Relaxed structures: Y2Sc3N5

In Y2Sc3N5, every Y atom was replaced by Al or In. Each began in the structure of Y2Sc3N5, and the atoms and the lattice relaxed within its symmetry.

Al2Sc3N5 (R-3m), relaxed in PBEsol (VASP):
{"group": "R-3m", "cell": {"a": 3.053, "c": 37.338}, "sites": [["Al", "6c", 0, 0, 0.1977], ["N", "3b", 0, 0, 0.5], ["N", "6c", 0, 0, 0.1056], ["N", "6c", 0, 0, 0.2982], ["Sc", "3a", 0, 0, 0], ["Sc", "6c", 0, 0, 0.4037]]}

In2Sc3N5 (R-3m), held on the lattice of Y2Sc3N5, relaxed in PBEsol (VASP):
{"group": "R-3m", "cell": {"a": 3.275, "c": 40.086}, "sites": [["In", "6c", 0, 0, 0.2014], ["N", "3b", 0, 0, 0.5], ["N", "6c", 0, 0, 0.097], ["N", "6c", 0, 0, 0.3006], ["Sc", "3a", 0, 0, 0], ["Sc", "6c", 0, 0, 0.3988]]}
